Relaxed structures: Ni3Sb4O6F6

In Ni3Sb4O6F6, one O atom in 12 was replaced by N or S. All runs used one cell of 38 atoms, in which the atoms and the lattice relaxed.

Ni3Sb4O6F6 (I-43m), spin-polarized, not the ground state, relaxed in HSE06:
{"group": "I-43m", "cell": {"a": 8.128}, "sites": [["F", "12d", 0, 0.25, 0.5], ["Ni", "6b", 0, 0, 0.5], ["O", "12e", 0, 0, 0.2503], ["Sb", "8c", 0.161, 0.161, 0.839]]}

Ni3Sb4O6F6 (I-43m), spin-polarized, not the ground state, relaxed in PBEsol:
{"group": "I-43m", "cell": {"a": 8.054}, "sites": [["F", "12d", 0, 0.25, 0.5], ["Ni", "6b", 0, 0, 0.5], ["O", "12e", 0, 0, 0.2541], ["Sb", "8c", 0.1645, 0.1645, 0.8355]]}

Ni3Sb4O6F6 (I-43m), spin-polarized, not the ground state, relaxed in r2SCAN:
{"group": "I-43m", "cell": {"a": 8.087}, "sites": [["F", "12d", 0, 0.25, 0.5], ["Ni", "6b", 0, 0, 0.5], ["O", "12e", 0, 0, 0.2516], ["Sb", "8c", 0.1627, 0.1627, 0.8373]]}

N substituting for O in Ni3Sb4O6F6 (I-43m), 1 in 12, spin-polarized, not the ground state, relaxed in HSE06:
{"group": "Cmm2", "cell": {"a": 11.44, "b": 11.515, "c": 8.07}, "sites": [["F", "4c", 0.25, 0.25, 0.2526], ["F", "4c", 0.25, 0.25, 0.7491], ["F", "8f", 0.1212, 0.1225, 0.4994], ["F", "8f", 0.1273, 0.3773, 0.0037], ["N", "2a", 0, 0, 0.7336], ["Ni", "2a", 0, 0, 0.503], ["Ni", "2b", 0, 0.5, 0.0012], ["Ni", "4c", 0.25, 0.25, 0.001], ["Ni", "4c", 0.25, 0.25, 0.5007], ["O", "2a", 0, 0, 0.2584], ["O", "2b", 0, 0.5, 0.2513], ["O", "2b", 0, 0.5, 0.7511], ["O", "8f", 0.124, 0.1255, 0.9999], ["O", "8f", 0.126, 0.3746, 0.5006], ["Sb", "4d", 0.1617, 0, 0.1587], ["Sb", "4d", 0.1618, 0.5, 0.663], ["Sb", "4e", 0, 0.161, 0.8304], ["Sb", "4e", 0, 0.3391, 0.338]]}

N substituting for O in Ni3Sb4O6F6 (I-43m), 1 in 12, spin-polarized, not the ground state, relaxed in PBEsol:
{"group": "Cmm2", "cell": {"a": 11.309, "b": 11.384, "c": 8.019}, "sites": [["F", "4c", 0.25, 0.25, 0.2517], ["F", "4c", 0.25, 0.25, 0.7505], ["F", "8f", 0.1226, 0.1249, 0.4937], ["F", "8f", 0.1292, 0.3792, 0.0067], ["N", "2a", 0, 0, 0.7293], ["Ni", "2a", 0, 0, 0.4999], ["Ni", "2b", 0, 0.5, 0.0022], ["Ni", "4c", 0.25, 0.25, 0.0014], ["Ni", "4c", 0.25, 0.25, 0.501], ["O", "2a", 0, 0, 0.2596], ["O", "2b", 0, 0.5, 0.248], ["O", "2b", 0, 0.5, 0.7567], ["O", "8f", 0.1265, 0.1283, 0.0017], ["O", "8f", 0.1277, 0.3728, 0.5012], ["Sb", "4d", 0.1656, 0.5, 0.6668], ["Sb", "4d", 0.1666, 0, 0.163], ["Sb", "4e", 0, 0.1622, 0.8265], ["Sb", "4e", 0, 0.335, 0.3348]]}

N substituting for O in Ni3Sb4O6F6 (I-43m), 1 in 12, spin-polarized, not the ground state, relaxed in r2SCAN:
{"group": "Cmm2", "cell": {"a": 11.38, "b": 11.443, "c": 8.046}, "sites": [["F", "4c", 0.25, 0.25, 0.2523], ["F", "4c", 0.25, 0.25, 0.7494], ["F", "8f", 0.122, 0.1232, 0.4967], ["F", "8f", 0.1278, 0.3777, 0.0044], ["N", "2a", 0, 0, 0.7325], ["Ni", "2a", 0, 0, 0.5017], ["Ni", "2b", 0, 0.5, 0.0013], ["Ni", "4c", 0.25, 0.25, 0.0012], ["Ni", "4c", 0.25, 0.25, 0.5006], ["O", "2a", 0, 0, 0.2594], ["O", "2b", 0, 0.5, 0.25], ["O", "2b", 0, 0.5, 0.7527], ["O", "8f", 0.125, 0.1264, 0.0014], ["O", "8f", 0.1265, 0.3739, 0.5005], ["Sb", "4d", 0.1633, 0.5, 0.6646], ["Sb", "4d", 0.1641, 0, 0.1612], ["Sb", "4e", 0, 0.1616, 0.8296], ["Sb", "4e", 0, 0.3373, 0.3361]]}

S substituting for O in Ni3Sb4O6F6 (I-43m), 1 in 12, spin-polarized, not the ground state, relaxed in HSE06:
{"group": "Cmm2", "cell": {"a": 11.469, "b": 11.573, "c": 8.375}, "sites": [["F", "4c", 0.25, 0.25, 0.2498], ["F", "4c", 0.25, 0.25, 0.75], ["F", "8f", 0.1252, 0.3763, 0.9966], ["F", "8f", 0.1268, 0.1263, 0.5306], ["Ni", "2a", 0, 0, 0.5252], ["Ni", "2b", 0, 0.5, 0.9959], ["Ni", "4c", 0.25, 0.25, 0.504], ["Ni", "4c", 0.25, 0.25, 0.9934], ["O", "2a", 0, 0, 0.7602], ["O", "2b", 0, 0.5, 0.2469], ["O", "2b", 0, 0.5, 0.7476], ["O", "8f", 0.1255, 0.3762, 0.4978], ["O", "8f", 0.1306, 0.1256, 0.9859], ["S", "2a", 0, 0, 0.2626], ["Sb", "4d", 0.1611, 0.5, 0.656], ["Sb", "4d", 0.1849, 0, 0.1294], ["Sb", "4e", 0, 0.1615, 0.8358], ["Sb", "4e", 0, 0.3411, 0.3408]]}

S substituting for O in Ni3Sb4O6F6 (I-43m), 1 in 12, spin-polarized, not the ground state, relaxed in PBEsol:
{"group": "Cmm2", "cell": {"a": 11.324, "b": 11.504, "c": 8.279}, "sites": [["F", "4c", 0.25, 0.25, 0.2504], ["F", "4c", 0.25, 0.25, 0.7491], ["F", "8f", 0.1263, 0.3774, 0.9987], ["F", "8f", 0.1265, 0.126, 0.5398], ["Ni", "2a", 0, 0, 0.5217], ["Ni", "2b", 0, 0.5, 0.9941], ["Ni", "4c", 0.25, 0.25, 0.5013], ["Ni", "4c", 0.25, 0.25, 0.9927], ["O", "2a", 0, 0, 0.757], ["O", "2b", 0, 0.5, 0.2405], ["O", "2b", 0, 0.5, 0.7508], ["O", "8f", 0.1282, 0.3747, 0.4959], ["O", "8f", 0.1323, 0.1272, 0.9851], ["S", "2a", 0, 0, 0.265], ["Sb", "4d", 0.1658, 0.5, 0.6583], ["Sb", "4d", 0.1903, 0, 0.1304], ["Sb", "4e", 0, 0.1643, 0.829], ["Sb", "4e", 0, 0.3384, 0.3354]]}

S substituting for O in Ni3Sb4O6F6 (I-43m), 1 in 12, spin-polarized, not the ground state, relaxed in r2SCAN:
{"group": "Cmm2", "cell": {"a": 11.423, "b": 11.516, "c": 8.314}, "sites": [["F", "4c", 0.25, 0.25, 0.2495], ["F", "4c", 0.25, 0.25, 0.7494], ["F", "8f", 0.1248, 0.3759, 0.9964], ["F", "8f", 0.1267, 0.1261, 0.5319], ["Ni", "2a", 0, 0, 0.5241], ["Ni", "2b", 0, 0.5, 0.9958], ["Ni", "4c", 0.25, 0.25, 0.503], ["Ni", "4c", 0.25, 0.25, 0.9936], ["O", "2a", 0, 0, 0.7595], ["O", "2b", 0, 0.5, 0.2447], ["O", "2b", 0, 0.5, 0.7492], ["O", "8f", 0.1263, 0.3756, 0.4975], ["O", "8f", 0.1314, 0.126, 0.9858], ["S", "2a", 0, 0, 0.2639], ["Sb", "4d", 0.1629, 0.5, 0.658], ["Sb", "4d", 0.1869, 0, 0.1315], ["Sb", "4e", 0, 0.1632, 0.834], ["Sb", "4e", 0, 0.3395, 0.339]]}
